Relaxed structures: Ge6SSeTe4

In Ge6SSeTe4, one S atom in 4 was replaced by P or Cl. All runs used one cell of 48 atoms, in which the atoms and the lattice relaxed.

P substituting for S in Ge6SSeTe4 (P3m1), 1 in 4, relaxed in r2SCAN+rVV10:
{"group": "P3m1", "cell": {"a": 8.069, "c": 21.493}, "sites": [["Ge", "1a", 0, 0, 0.1637], ["Ge", "1a", 0, 0, 0.6723], ["Ge", "1b", "1/3", "2/3", 0.5134], ["Ge", "1b", "1/3", "2/3", 0.9889], ["Ge", "1c", "2/3", "1/3", 0.3385], ["Ge", "1c", "2/3", "1/3", 0.8474], ["Ge", "3d", 0.0025, 0.5012, 0.6727], ["Ge", "3d", 0.1599, 0.3198, 0.8485], ["Ge", "3d", 0.1667, 0.3335, 0.3378], ["Ge", "3d", 0.3276, 0.1638, 0.9877], ["Ge", "3d", 0.3339, 0.167, 0.5128], ["Ge", "3d", 0.501, 0.0021, 0.1622], ["P", "1a", 0, 0, 0.9039], ["S", "3d", 0.5027, 0.0055, 0.8985], ["Se", "1c", "2/3", "1/3", 0.5706], ["Se", "3d", 0.1667, 0.3335, 0.5715], ["Te", "1a", 0, 0, 0.4077], ["Te", "1b", "1/3", "2/3", 0.2327], ["Te", "1b", "1/3", "2/3", 0.7422], ["Te", "1c", "2/3", "1/3", 0.0592], ["Te", "3d", 0.0004, 0.5002, 0.4082], ["Te", "3d", 0.167, 0.334, 0.0596], ["Te", "3d", 0.332, 0.166, 0.7426], ["Te", "3d", 0.3336, 0.1668, 0.2337]]}

P substituting for S in Ge6SSeTe4 (P3m1), 1 in 4, relaxed in rVV10:
{"group": "P3m1", "cell": {"a": 8.268, "c": 22.03}, "sites": [["Ge", "1a", 0, 0, 0.1636], ["Ge", "1a", 0, 0, 0.6714], ["Ge", "1b", "1/3", "2/3", 0.5143], ["Ge", "1b", "1/3", "2/3", 0.9886], ["Ge", "1c", "2/3", "1/3", 0.3387], ["Ge", "1c", "2/3", "1/3", 0.848], ["Ge", "3d", 0.0027, 0.5014, 0.6719], ["Ge", "3d", 0.1601, 0.3203, 0.8487], ["Ge", "3d", 0.1666, 0.3332, 0.3382], ["Ge", "3d", 0.3287, 0.1644, 0.9881], ["Ge", "3d", 0.334, 0.167, 0.5139], ["Ge", "3d", 0.5008, 0.0015, 0.1627], ["P", "1a", 0, 0, 0.9025], ["S", "3d", 0.5026, 0.0052, 0.8988], ["Se", "1c", "2/3", "1/3", 0.5718], ["Se", "3d", 0.1667, 0.3333, 0.5722], ["Te", "1a", 0, 0, 0.4077], ["Te", "1b", "1/3", "2/3", 0.2327], ["Te", "1b", "1/3", "2/3", 0.741], ["Te", "1c", "2/3", "1/3", 0.0592], ["Te", "3d", 0.0004, 0.5002, 0.4079], ["Te", "3d", 0.1672, 0.3343, 0.0593], ["Te", "3d", 0.3323, 0.1662, 0.7411], ["Te", "3d", 0.3335, 0.1667, 0.2332]]}

Cl substituting for S in Ge6SSeTe4 (P3m1), 1 in 4, relaxed in r2SCAN+rVV10:
{"group": "P3m1", "cell": {"a": 8.19, "c": 21.201}, "sites": [["Cl", "1a", 0, 0, 0.894], ["Ge", "1a", 0, 0, 0.1675], ["Ge", "1a", 0, 0, 0.6694], ["Ge", "1b", "1/3", "2/3", 0.5141], ["Ge", "1b", "1/3", "2/3", 0.9906], ["Ge", "1c", "2/3", "1/3", 0.3415], ["Ge", "1c", "2/3", "1/3", 0.8425], ["Ge", "3d", 0.167, 0.3341, 0.3415], ["Ge", "3d", 0.1856, 0.3712, 0.8385], ["Ge", "3d", 0.3294, 0.1647, 0.5139], ["Ge", "3d", 0.3344, 0.1672, 0.9921], ["Ge", "3d", 0.5001, 0.0001, 0.1681], ["Ge", "3d", 0.5063, 0.0126, 0.6666], ["S", "3d", 0.018, 0.509, 0.8931], ["Se", "1c", "2/3", "1/3", 0.5732], ["Se", "3d", 0.1659, 0.3319, 0.5724], ["Te", "1a", 0, 0, 0.4113], ["Te", "1b", "1/3", "2/3", 0.2375], ["Te", "1b", "1/3", "2/3", 0.7373], ["Te", "1c", "2/3", "1/3", 0.0628], ["Te", "3d", 0.1667, 0.3333, 0.0615], ["Te", "3d", 0.3327, 0.1664, 0.2373], ["Te", "3d", 0.3377, 0.1689, 0.7393], ["Te", "3d", 0.5001, 0.0003, 0.4112]]}

Cl substituting for S in Ge6SSeTe4 (P3m1), 1 in 4, relaxed in rVV10:
{"group": "P3m1", "cell": {"a": 8.373, "c": 21.757}, "sites": [["Cl", "1a", 0, 0, 0.8951], ["Ge", "1a", 0, 0, 0.1666], ["Ge", "1a", 0, 0, 0.6698], ["Ge", "1b", "1/3", "2/3", 0.5154], ["Ge", "1b", "1/3", "2/3", 0.9901], ["Ge", "1c", "2/3", "1/3", 0.3414], ["Ge", "1c", "2/3", "1/3", 0.8434], ["Ge", "3d", 0.0001, 0.5, 0.1671], ["Ge", "3d", 0.167, 0.334, 0.3412], ["Ge", "3d", 0.1841, 0.3682, 0.84], ["Ge", "3d", 0.3296, 0.1648, 0.5149], ["Ge", "3d", 0.3341, 0.167, 0.9906], ["Ge", "3d", 0.5058, 0.0116, 0.6675], ["S", "3d", 0.0142, 0.5071, 0.8941], ["Se", "1c", "2/3", "1/3", 0.5739], ["Se", "3d", 0.166, 0.3319, 0.5737], ["Te", "1a", 0, 0, 0.4107], ["Te", "1b", "1/3", "2/3", 0.2361], ["Te", "1b", "1/3", "2/3", 0.7383], ["Te", "1c", "2/3", "1/3", 0.0604], ["Te", "3d", 0.0001, 0.5, 0.4108], ["Te", "3d", 0.1664, 0.3328, 0.06], ["Te", "3d", 0.333, 0.1665, 0.236], ["Te", "3d", 0.3368, 0.1684, 0.7397]]}
